Tetragonal AgCuAl2 from first principles

This crystal was built from AgCuZn2 (I4/mmm) by replacing Zn by Al.

Our DFT code relaxed the cell in r2SCAN, with our DFT code's soft PAW datasets, plane waves to 500 eV, Gaussian smearing of 0.1 eV. A copy was also relaxed with PBEsol (our DFT code).

Computing times, on virtual CPUs of a shared AMD EPYC server
Method | k-points | One run
r2SCAN (our DFT code) | 13×13×13 | 47 s on 1 CPU
PBEsol (our DFT code) | 13×13×13 | 27 s on 1 CPU
r2SCAN-L (VASP) | 13×13×13 | not given
HSE06 (our DFT code) | 11×11×11 | 23 s on 8 CPUs
HISS (our DFT code) | 11×11×11 | 24 s on 8 CPUs
One run is the wall time to compute the 4-atom cell from scratch, at fixed geometry with those k-points, plus any analysis of its bands, orbitals and charges, which differs between methods.

The plasma energy is the unscreened one, from the bands' slopes on the Fermi surface, which was sampled on a fine grid of its own, and not on the k-mesh. It is not the plasmon's energy, which is shifted by transitions between bands. Among metals that have been measured, Drude fits to optical data mostly come within 10% of such values for simple and noble metals. They are up to about 40% lower for transition metals and their compounds, and lower still for strongly correlated ones. The mean over directions is a root mean square. The product ρλ of resistivity and mean free path follows from the Fermi surface alone, which was sampled on a fine grid of its own, and not on the k-mesh. It assumes one mean free path λ for all electrons, and gives neither ρ nor λ by itself. The smaller it is, the less resistivity a thin film's or wire's surfaces add. As a guide to real films it is rough: among metals that have been measured, fits to resistivity against thickness match it for some, and are larger for most, at times tenfold. The mean over directions is a harmonic one.

Formation energy (eV/atom): r2SCAN gives −0.019, PBEsol gives −0.060
Volume per atom (Å³): r2SCAN gives 14.80, PBEsol gives 14.67
Drude plasma energy (mean over directions), in eV: r2SCAN gives 7.94, PBEsol gives 8.19
Resistivity times mean free path, ρλ (mean over directions), in 10⁻¹⁶ Ω m²: r2SCAN gives 8.49, PBEsol gives 7.88

It has no band gap in r2SCAN. It has none in HSE06 or HISS either. The machine-learned potential PET-MAD-S 1.6 has no result, as it relaxes the parent to another structure.

At 0 K, PBEsol in the program GPAW finds no imaginary vibration at the zone centre.

The crystal is tetragonal, I4/mmm (No. 139), with a = 3.962 Å, c = 7.541 Å. Its sites are Cu 2a (0, 0, 0); Al 4d (0, 1/2, 1/4); Ag 2b (0, 0, 1/2).